Relaxed structures: TiSiC2

In TiSiC2, every Ti atom was replaced by Nb, Hf or Ta. Each began in the structure of TiSiC2, and the atoms and the lattice relaxed within its symmetry.

NbSiC2 (P3m1), relaxed in PBE (VASP):
{"group": "P3m1", "cell": {"a": 3.221, "c": 16.491}, "sites": [["C", "1a", 0, 0, 0.2831], ["C", "1a", 0, 0, 0.98], ["C", "1b", "1/3", "2/3", 0.1314], ["C", "1b", "1/3", "2/3", 0.6167], ["C", "1c", "2/3", "1/3", 0.4345], ["C", "1c", "2/3", "1/3", 0.7985], ["Nb", "1a", 0, 0, 0.8477], ["Nb", "1b", "1/3", "2/3", 0.4926], ["Nb", "1c", "2/3", "1/3", 0.6696], ["Si", "1a", 0, 0, 0.1666], ["Si", "1b", "1/3", "2/3", 0.014], ["Si", "1c", "2/3", "1/3", 0.319]]}

TaSiC2 (P3m1), relaxed in PBE (VASP):
{"group": "P3m1", "cell": {"a": 3.227, "c": 16.476}, "sites": [["C", "1a", 0, 0, 0.2829], ["C", "1a", 0, 0, 0.9795], ["C", "1b", "1/3", "2/3", 0.1312], ["C", "1b", "1/3", "2/3", 0.6171], ["C", "1c", "2/3", "1/3", 0.4346], ["C", "1c", "2/3", "1/3", 0.7991], ["Si", "1a", 0, 0, 0.1663], ["Si", "1b", "1/3", "2/3", 0.0137], ["Si", "1c", "2/3", "1/3", 0.3189], ["Ta", "1a", 0, 0, 0.8476], ["Ta", "1b", "1/3", "2/3", 0.4924], ["Ta", "1c", "2/3", "1/3", 0.6705]]}

HfSiC2 (P3m1), held on the lattice of TiSiC2, relaxed in PBE (VASP):
{"group": "P3m1", "cell": {"a": 3.197, "c": 16.015}, "sites": [["C", "1a", 0, 0, 0.2815], ["C", "1a", 0, 0, 0.9867], ["C", "1b", "1/3", "2/3", 0.134], ["C", "1b", "1/3", "2/3", 0.6144], ["C", "1c", "2/3", "1/3", 0.4294], ["C", "1c", "2/3", "1/3", 0.8003], ["Hf", "1a", 0, 0, 0.853], ["Hf", "1b", "1/3", "2/3", 0.484], ["Hf", "1c", "2/3", "1/3", 0.6695], ["Si", "1a", 0, 0, 0.1666], ["Si", "1b", "1/3", "2/3", 0.0183], ["Si", "1c", "2/3", "1/3", 0.316]]}
